Relaxed structures: Ba4Sr6PdPt

In Ba4Sr6PdPt, every Pt atom was replaced by Co, Ni, Rh or Au. Each began in the structure of Ba4Sr6PdPt, and the atoms and the lattice relaxed within its symmetry.

Ba4Sr6PdPt (Pmmm), relaxed in PBEsol (GPAW):
{"group": "Pmmm", "cell": {"a": 4.399, "b": 5.943, "c": 21.826}, "sites": [["Ba", "2q", 0, 0, 0.1973], ["Ba", "2t", 0.5, 0.5, 0.3038], ["Pd", "1d", 0.5, 0, 0.5], ["Pt", "1e", 0, 0.5, 0], ["Sr", "1a", 0, 0, 0], ["Sr", "1h", 0.5, 0.5, 0.5], ["Sr", "2q", 0, 0, 0.4062], ["Sr", "2t", 0.5, 0.5, 0.0917]]}
